Relaxed structures: AgInSe2

Superlattices of AgInSe2 and NaInSe2 were built with (110) interfaces. Each has n planes of Ag and then n of Na, and n was varied. Each stands free: its atoms and lattice relaxed, so the two kinds of layer share one in-plane lattice. The two pure crystals are given unstrained, in the same structure.

NaAgIn2Se4 (I-4), 1 + 1 superlattice, relaxed in PBEsol (VASP):
{"group": "I-4", "cell": {"a": 6.294, "c": 11.612}, "sites": [["Ag", "2c", 0, 0.5, 0.25], ["In", "2b", 0, 0, 0.5], ["In", "2d", 0, 0.5, 0.75], ["Na", "2a", 0, 0, 0], ["Se", "8g", 0.234, 0.2378, 0.631]]}

NaAgIn2Se4 (Pc), 2 + 2 superlattice, relaxed in PBEsol (VASP):
{"group": "Pc", "cell": {"a": 7.303, "b": 8.914, "c": 7.309, "beta": 105.27}, "sites": [["Ag", "2a", 0.4918, 0.1265, 0.4923], ["In", "2a", 0.5044, 0.3683, 0.9991], ["In", "2a", 0.9985, 0.1196, 0.0022], ["Na", "2a", 0.0022, 0.3681, 0.5066], ["Se", "2a", 0.3707, 0.1236, 0.1194], ["Se", "2a", 0.3988, 0.3809, 0.6299], ["Se", "2a", 0.8644, 0.1105, 0.6368], ["Se", "2a", 0.8692, 0.3617, 0.1137]]}
